Relaxed structures: Ag

The amount of Pt in Ag was varied, by putting it in place of one Ag atom in cells of 27, 16 and 8 atoms. In each cell the atoms and the lattice relaxed.

Pt substituting for Ag in Ag (C2/m), 3.7% Pt, relaxed in PBE (VASP):
{"group": "C2/m", "cell": {"a": 12.375, "b": 12.446, "c": 8.735, "beta": 134.7}, "sites": [["Ag", "4g", 0, 0.3337, 0], ["Ag", "4i", 0.0001, 0, 0.3318], ["Ag", "4i", 0.1662, 0.5, 0.9999], ["Ag", "4i", 0.1663, 0.5, 0.3325], ["Ag", "4i", 0.1683, 0.5, 0.6682], ["Ag", "8j", 0.0001, 0.3334, 0.6669], ["Ag", "8j", 0.1656, 0.1658, 0.9999], ["Ag", "8j", 0.1657, 0.1656, 0.3314], ["Ag", "8j", 0.1667, 0.1667, 0.6668], ["Pt", "2a", 0, 0, 0]]}

Pt substituting for Ag in Ag (C2/m), 6.25% Pt, relaxed in PBE (VASP):
{"group": "I4/mmm", "cell": {"a": 8.26, "c": 8.259}, "sites": [["Ag", "2b", 0, 0, 0.5], ["Ag", "4c", 0, 0.5, 0], ["Ag", "8h", 0.2486, 0.2486, 0], ["Ag", "16n", 0, 0.2486, 0.2486], ["Pt", "2a", 0, 0, 0]]}

Pt substituting for Ag in Ag (C2/m), 12.5% Pt, relaxed in PBE (VASP):
8
Lattice="-2.8631 -2.8972 4.1482 -5.8073 -0.0324 0.022 0.0364 -5.8072 0.022" pbc="T T T"
Ag -0.698 -3.628 1.048
Ag -3.619 -0.74 1.048
Ag -0.716 -0.724 1.037
Ag -3.601 -3.644 1.059
Ag -5.033 -5.093 3.133
Ag -2.129 -5.077 3.122
Ag -5.051 -2.189 3.122
Pt -2.147 -2.173 3.111
